Computed properties of MoRu2IrO8 (Cmm2)

MoRu2IrO8 was built from TiRu2IrO8 (Cmm2; itself made from RuO2 by substitution) by replacing Ti by Mo.

Method
VASP relaxed the cell in LDA, with PBE PAW potentials (O, Mo_sv, Ru_pv, Ir), a 520 eV cutoff, Gaussian smearing of 0.1 eV. A copy was also relaxed with the machine-learned potential PET-OMat-S.

Computing times, on virtual CPUs of a shared server
Method | k-points | One run
LDA (VASP) | 7×7×5 | 2.7 min on 2 CPUs
revTPSS (VASP) | 7×7×5 | 6.2 min on 2 CPUs
PET-OMat-S | n/a | under 1 s on 1 CPU
One run is the wall time to compute the 12-atom cell from scratch, at fixed geometry with those k-points, plus any analysis of its bands, orbitals and charges, which differs between methods.

The density of states is a broadened average over interpolated bands, and can be 20% or more from the value at the Fermi level itself.

Structure
The crystal is orthorhombic (Cmm2). Its primitive cell in fractional coordinates:
a, b, c = 4.569, 4.569, 5.982 Å; α, β, γ = 90°, 90°, 91.12°
O 0.1981 0.1981 0.7492
O 0.8019 0.8019 0.7492
O 0.3104 0.6896 0.9931
O 0.6896 0.3104 0.9931
O 0.2 0.2 0.2544
O 0.8 0.8 0.2544
O 0.2891 0.7109 0.5095
O 0.7109 0.2891 0.5095
Mo 0.5 0.5 0.7285
Ru 0.5 0.5 0.2601
Ru 0 0 0.4966
Ir 0 0 0.0023

Properties
Property | Method and value
Formation energy (eV/atom) | LDA gives −1.621
Volume per atom (Å³) | LDA gives 10.40, PET-OMat-S gives 11.01
Bulk modulus (GPa) | PET-OMat-S gives 233
Density of states within 0.4 eV of E_F (states/eV per atom) | LDA gives 0.47

It has no band gap in LDA, and the states at the Fermi level are mainly Ru d and O p.

Stability
At 0 K, PET-OMat-S finds no imaginary vibration in a supercell of 48 atoms.